Computed properties of LaPtIrP2 (I-4m2)

LaPtIrP2 was modelled from LaRuIrP2 (I-4m2) by replacing Ru by Pt.

Our DFT code relaxed the cell in PBEsol, with our DFT code's soft PAW datasets, plane waves to 420 eV, Gaussian smearing of 0.1 eV. A copy was also relaxed with the hybrid HSE06 (our DFT code).

Computing times, on virtual CPUs of a shared AMD EPYC server
Method | k-points | One run
PBEsol (our DFT code) | 10×10×10 | 38 s on 1 CPU
SCAN (VASP) | 10×10×10 | not given
SCAN+rVV10 (VASP) | 10×10×10 | not given
HSE06 (our DFT code) | 8×8×8 | 75 s on 4 CPUs
One run is the wall time to compute the 5-atom cell from scratch, at fixed geometry with those k-points, plus any analysis of its bands, orbitals and charges, which differs between methods.

The formation energy's elemental references include orthorhombic P. The plasma energy is the unscreened one, from the bands' slopes on the Fermi surface, which was sampled on a fine grid of its own, and not on the k-mesh. It is not the plasmon's energy, which is shifted by transitions between bands. Among metals that have been measured, Drude fits to optical data mostly come within 10% of such values for simple and noble metals. They are up to about 40% lower for transition metals and their compounds, and lower still for strongly correlated ones. The mean over directions is a root mean square. Spin-orbit coupling can matter with Ir and Pt: in tests on metals with 5d elements, it lowered the plasma energy by 5% typically and 17% at most. The resistivity is only the part that phonons cause in a perfect, ordered crystal, by the Boltzmann equation with harmonic phonons and no thermal expansion. In tests, half of 74 compounds measured 1.1 to 2 times r2SCAN's value, or 1.2 to 2.1 times PBEsol's, in part from their defects. A quarter measured more, carbides often several times as much, and a few about a third less than was computed. Spin-orbit coupling is left out, and can matter with Ir or Pt: in tests with Ta, W, Re, Ir and Pt, leaving it out put the resistivity 4 to 36% low. With a mean free path under about 3 nm a real metal's resistivity begins to saturate. That is left out, and may be why PBEsol puts titanium's and vanadium's about 25% high. The mean over directions is the inverse of the mean conductivity, and is near a polycrystal's value. HSE06 tends to make a metal's bands too wide and its moments too large, so a GGA is often nearer to measurement.

The crystal is tetragonal (I-4m2). Its primitive cell in fractional coordinates:
a, b, c = 3.926, 3.926, 6.276 Å; α, β, γ = 108.23°, 71.77°, 90°
P 0.3766 0.6234 0.2468
P 0.6234 0.3766 0.7532
Pt 0.25 0.25 0.5
La 0 0 0
Ir 0.75 0.75 0.5

Formation energy (eV/atom): PBEsol gives −0.909, HSE06 gives −0.971
Volume per atom (Å³): PBEsol gives 17.35, HSE06 gives 17.66
Resistivity from phonons at 300 K (mean over directions), in μΩ cm: PBEsol gives 95.7
Drude plasma energy (mean over directions), in eV: PBEsol gives 3.72

It has no band gap in PBEsol. It has none in HSE06 either. Local-orbital vdW-DF2 in the program SIESTA disagrees on the volume per atom, giving 20.15 Å³.

At 0 K, PBEsol finds no imaginary vibration in a supercell of 320 atoms, though HSE06 finds it unstable against strain.